Relaxed structures: In2Ga3As3Sb2

In In2Ga3As3Sb2, every Sb atom was replaced by P or Bi. Each began in the structure of In2Ga3As3Sb2, and the atoms and the lattice relaxed within its symmetry.

In2Ga3As3Bi2 (R3m), unstable to distortion according to a learned potential, relaxed in PBE+D3(BJ) (CP2K):
{"group": "R3m", "cell": {"a": 4.286, "c": 54.561}, "sites": [["As", "3a", 0, 0, 0.1485], ["As", "3a", 0, 0, 0.5405], ["As", "3a", 0, 0, 0.7565], ["Bi", "3a", 0, 0, 0.3599], ["Bi", "3a", 0, 0, 0.9478], ["Ga", "3a", 0, 0, 0.1939], ["Ga", "3a", 0, 0, 0.4113], ["Ga", "3a", 0, 0, 0.8021], ["In", "3a", 0, 0, 0.001], ["In", "3a", 0, 0, 0.5887]]}

In2Ga3As3Bi2 (R3m), held on the lattice of In2Ga3As3Sb2, relaxed in LDA (VASP):
{"group": "R3m", "cell": {"a": 4.204, "c": 52.064}, "sites": [["As", "3a", 0, 0, 0.1481], ["As", "3a", 0, 0, 0.5403], ["As", "3a", 0, 0, 0.7559], ["Bi", "3a", 0, 0, 0.3595], ["Bi", "3a", 0, 0, 0.9479], ["Ga", "3a", 0, 0, 0.1944], ["Ga", "3a", 0, 0, 0.411], ["Ga", "3a", 0, 0, 0.8024], ["In", "3a", 0, 0, 0.0012], ["In", "3a", 0, 0, 0.5893]]}

In2Ga3As3Bi2 (R3m), held on the lattice of In2Ga3As3Sb2, relaxed in PBE+D3(BJ) (CP2K):
{"group": "R3m", "cell": {"a": 4.268, "c": 52.892}, "sites": [["As", "3a", 0, 0, 0.148], ["As", "3a", 0, 0, 0.5401], ["As", "3a", 0, 0, 0.7558], ["Bi", "3a", 0, 0, 0.3598], ["Bi", "3a", 0, 0, 0.9478], ["Ga", "3a", 0, 0, 0.1944], ["Ga", "3a", 0, 0, 0.4116], ["Ga", "3a", 0, 0, 0.8022], ["In", "3a", 0, 0, 0.0013], ["In", "3a", 0, 0, 0.589]]}
